Relaxed structures: NaH2N

Biaxial strain was applied to NaH2N in the (001) plane. Positive strain is tensile. Indices refer to the conventional cell of the ordered crystal (P-421m). The atoms and the rest of the lattice relaxed, so that the only stress is the imposed one.

NaH2N (P-421m), relaxed in HSE06+D3 (VASP) (doubtful: two programs disagree under rVV10):
{"group": "P-42_1m", "cell": {"a": 4.31, "c": 4.117}, "sites": [["H", "4e", 0.1293, 0.6293, 0.435], ["N", "2c", 0, 0.5, 0.2763], ["Na", "2a", 0, 0, 0]]}

NaH2N (P-421m), relaxed in LDA (VASP):
{"group": "P-42_1m", "cell": {"a": 4.202, "c": 3.943}, "sites": [["H", "4e", 0.1365, 0.6365, 0.4617], ["N", "2c", 0, 0.5, 0.2962], ["Na", "2a", 0, 0, 0]]}

NaH2N (P-421m), relaxed in PBEsol+D3(BJ) (SIESTA):
{"group": "P-42_1m", "cell": {"a": 4.239, "c": 3.852}, "sites": [["H", "4e", 0.1369, 0.6369, 0.4763], ["N", "2c", 0, 0.5, 0.3037], ["Na", "2a", 0, 0, 0]]}

NaH2N (P-421m), -0.5% biaxial strain in the (001) plane, relaxed in HSE06+D3 (VASP) (doubtful: two programs disagree under rVV10):
{"group": "P-42_1m", "cell": {"a": 4.288, "c": 4.142}, "sites": [["H", "4e", 0.13, 0.63, 0.4345], ["N", "2c", 0, 0.5, 0.2769], ["Na", "2a", 0, 0, 0]]}

NaH2N (P-421m), -0.5% biaxial strain in the (001) plane, relaxed in rVV10 (our DFT code) (doubtful: two programs disagree under rVV10):
{"group": "P-42_1m", "cell": {"a": 4.337, "c": 4.132}, "sites": [["H", "4e", 0.1299, 0.6299, 0.4394], ["N", "2c", 0, 0.5, 0.2795], ["Na", "2a", 0, 0, 0]]}

NaH2N (P-421m), -0.5% biaxial strain in the (001) plane, relaxed in r2SCAN+D3(BJ) (our DFT code) (doubtful: two programs disagree under rVV10):
{"group": "P-42_1m", "cell": {"a": 4.3, "c": 3.995}, "sites": [["H", "4e", 0.1298, 0.6298, 0.446], ["N", "2c", 0, 0.5, 0.2822], ["Na", "2a", 0, 0, 0]]}

NaH2N (P-421m), -0.5% biaxial strain in the (001) plane, relaxed in LDA (VASP):
{"group": "P-42_1m", "cell": {"a": 4.182, "c": 3.964}, "sites": [["H", "4e", 0.1372, 0.6372, 0.4612], ["N", "2c", 0, 0.5, 0.2967], ["Na", "2a", 0, 0, 0]]}

NaH2N (P-421m), -0.5% biaxial strain in the (001) plane, relaxed in PBEsol+D3(BJ) (SIESTA):
{"group": "P-42_1m", "cell": {"a": 4.217, "c": 3.871}, "sites": [["H", "4e", 0.1377, 0.6377, 0.476], ["N", "2c", 0, 0.5, 0.3045], ["Na", "2a", 0, 0, 0]]}

NaH2N (P-421m), -1% biaxial strain in the (001) plane, relaxed in HSE06+D3 (VASP) (doubtful: two programs disagree under rVV10):
{"group": "P-42_1m", "cell": {"a": 4.266, "c": 4.166}, "sites": [["H", "4e", 0.1307, 0.6307, 0.4341], ["N", "2c", 0, 0.5, 0.2775], ["Na", "2a", 0, 0, 0]]}

NaH2N (P-421m), -1% biaxial strain in the (001) plane, relaxed in rVV10 (our DFT code) (doubtful: two programs disagree under rVV10):
{"group": "P-42_1m", "cell": {"a": 4.316, "c": 4.157}, "sites": [["H", "4e", 0.1306, 0.6306, 0.4389], ["N", "2c", 0, 0.5, 0.2799], ["Na", "2a", 0, 0, 0]]}

NaH2N (P-421m), -1% biaxial strain in the (001) plane, relaxed in r2SCAN+D3(BJ) (our DFT code) (doubtful: two programs disagree under rVV10):
{"group": "P-42_1m", "cell": {"a": 4.279, "c": 4.019}, "sites": [["H", "4e", 0.1305, 0.6305, 0.4455], ["N", "2c", 0, 0.5, 0.2828], ["Na", "2a", 0, 0, 0]]}

NaH2N (P-421m), -1% biaxial strain in the (001) plane, relaxed in LDA (VASP):
{"group": "P-42_1m", "cell": {"a": 4.161, "c": 3.986}, "sites": [["H", "4e", 0.138, 0.638, 0.4608], ["N", "2c", 0, 0.5, 0.2972], ["Na", "2a", 0, 0, 0]]}

NaH2N (P-421m), -1% biaxial strain in the (001) plane, relaxed in PBEsol+D3(BJ) (SIESTA):
{"group": "P-42_1m", "cell": {"a": 4.196, "c": 3.889}, "sites": [["H", "4e", 0.1385, 0.6385, 0.4758], ["N", "2c", 0, 0.5, 0.3053], ["Na", "2a", 0, 0, 0]]}

NaH2N (P-421m), -1.5% biaxial strain in the (001) plane, relaxed in HSE06+D3 (VASP) (doubtful: two programs disagree under rVV10):
{"group": "P-42_1m", "cell": {"a": 4.245, "c": 4.191}, "sites": [["H", "4e", 0.1314, 0.6314, 0.4335], ["N", "2c", 0, 0.5, 0.2779], ["Na", "2a", 0, 0, 0]]}

NaH2N (P-421m), -1.5% biaxial strain in the (001) plane, relaxed in rVV10 (our DFT code) (doubtful: two programs disagree under rVV10):
{"group": "P-42_1m", "cell": {"a": 4.294, "c": 4.182}, "sites": [["H", "4e", 0.1313, 0.6313, 0.4382], ["N", "2c", 0, 0.5, 0.2803], ["Na", "2a", 0, 0, 0]]}

NaH2N (P-421m), -1.5% biaxial strain in the (001) plane, relaxed in r2SCAN+D3(BJ) (our DFT code) (doubtful: two programs disagree under rVV10):
{"group": "P-42_1m", "cell": {"a": 4.257, "c": 4.043}, "sites": [["H", "4e", 0.1312, 0.6312, 0.445], ["N", "2c", 0, 0.5, 0.2833], ["Na", "2a", 0, 0, 0]]}

NaH2N (P-421m), -1.5% biaxial strain in the (001) plane, relaxed in LDA (VASP):
{"group": "P-42_1m", "cell": {"a": 4.14, "c": 4.009}, "sites": [["H", "4e", 0.1387, 0.6387, 0.4602], ["N", "2c", 0, 0.5, 0.2977], ["Na", "2a", 0, 0, 0]]}

NaH2N (P-421m), -1.5% biaxial strain in the (001) plane, relaxed in PBEsol+D3(BJ) (SIESTA):
{"group": "P-42_1m", "cell": {"a": 4.175, "c": 3.905}, "sites": [["H", "4e", 0.1394, 0.6394, 0.4758], ["N", "2c", 0, 0.5, 0.3062], ["Na", "2a", 0, 0, 0]]}

NaH2N (P-421m), -1.5% biaxial strain in the (001) plane, other dimensions held, relaxed in rVV10 (our DFT code) (doubtful: two programs disagree under rVV10):
{"group": "P-42_1m", "cell": {"a": 4.294, "c": 4.108}, "sites": [["H", "4e", 0.1314, 0.6314, 0.444], ["N", "2c", 0, 0.5, 0.2836], ["Na", "2a", 0, 0, 0]]}

NaH2N (P-421m), -1.5% biaxial strain in the (001) plane, other dimensions held, relaxed in r2SCAN+D3(BJ) (our DFT code) (doubtful: two programs disagree under rVV10):
{"group": "P-42_1m", "cell": {"a": 4.257, "c": 3.973}, "sites": [["H", "4e", 0.1314, 0.6314, 0.4507], ["N", "2c", 0, 0.5, 0.2866], ["Na", "2a", 0, 0, 0]]}

NaH2N (P-421m), -1.5% biaxial strain in the (001) plane, other dimensions held, relaxed in LDA (VASP):
{"group": "P-42_1m", "cell": {"a": 4.14, "c": 3.943}, "sites": [["H", "4e", 0.139, 0.639, 0.4655], ["N", "2c", 0, 0.5, 0.3007], ["Na", "2a", 0, 0, 0]]}

NaH2N (P-421m), -1.5% biaxial strain in the (001) plane, other dimensions held, relaxed in PBEsol+D3(BJ) (SIESTA):
{"group": "P-42_1m", "cell": {"a": 4.175, "c": 3.852}, "sites": [["H", "4e", 0.1396, 0.6396, 0.4798], ["N", "2c", 0, 0.5, 0.3084], ["Na", "2a", 0, 0, 0]]}
